Relaxed structures: CrPd3Au

Films of CrPd3Au with (001) faces were cut to different thicknesses. Each has the bulk's composition, and bare surfaces. Indices refer to the conventional cell of the ordered crystal (C2/c). The in-plane lattice was held at the bulk's, and all atoms relaxed.

CrPd3Au (C2/c), spin-polarized, not the ground state, relaxed in PBEsol:
{"group": "C2/c", "cell": {"a": 4.761, "b": 13.83, "c": 4.753, "beta": 108.5}, "sites": [["Au", "4e", 0, 0.3492, 0.75], ["Cr", "4e", 0, 0.147, 0.75], ["Pd", "4e", 0, 0.0503, 0.25], ["Pd", "4e", 0, 0.2498, 0.25], ["Pd", "4e", 0, 0.4485, 0.25]]}

The (001) surface of CrPd3Au (C2/c), 4.5 Å film, spin-polarized, not the ground state, relaxed in PBEsol:
10
Lattice="7.3132 0.002 0 -1.551 4.5013 0 0 0 15.252" pbc="T T F"
Au 4.422 1.976 6.335
Pd 6.536 0.18 6.467
Pd 2.334 3.776 6.541
Pd -0.215 2.855 6.566
Cr 1.797 0.998 6.688
Cr 5.02 0.441 8.564
Pd 2.933 2.166 8.711
Pd 5.481 3.086 8.686
Pd 0.282 1.26 8.785
Au 0.845 3.965 8.917

The (001) surface of CrPd3Au (C2/c), 6.8 Å film, spin-polarized, not the ground state, relaxed in PBEsol:
15
Lattice="7.3132 0.002 0 -1.551 4.5013 0 0 0 17.5041" pbc="T T F"
Au 4.43 1.968 6.406
Pd 6.512 0.171 6.529
Pd -0.24 2.865 6.505
Pd 2.355 3.784 6.525
Cr 1.783 1.073 6.57
Cr 5.033 0.423 8.752
Pd 0.278 1.302 8.752
Pd 2.925 2.214 8.752
Pd 5.48 3.095 8.752
Au 0.821 4.007 8.752
Cr 1.323 2.41 10.934
Pd 3.443 0.627 10.979
Pd 6.043 1.532 10.975
Pd -0.718 4.253 10.999
Au 3.959 3.335 11.098

The (001) surface of CrPd3Au (C2/c), 9.0 Å film, spin-polarized, not the ground state, relaxed in PBEsol:
20
Lattice="7.3132 0.002 0 -1.551 4.5013 0 0 0 19.7561" pbc="T T F"
Au 4.406 1.962 6.407
Pd 6.503 0.17 6.525
Pd -0.25 2.85 6.515
Pd 2.334 3.774 6.527
Cr 1.766 1.045 6.582
Cr 5.002 0.441 8.708
Pd 5.479 3.096 8.73
Pd 0.283 1.297 8.785
Pd 2.899 2.205 8.758
Au 0.815 3.991 8.775
Pd 3.423 0.672 10.999
Pd 6.039 1.581 10.971
Cr 1.32 2.437 11.048
Au 3.956 3.388 10.981
Pd -0.707 4.283 11.026
Pd 6.573 0.027 13.242
Cr 4.556 1.832 13.174
Pd -0.18 2.708 13.231
Pd 2.438 3.605 13.229
Au 1.916 0.916 13.349
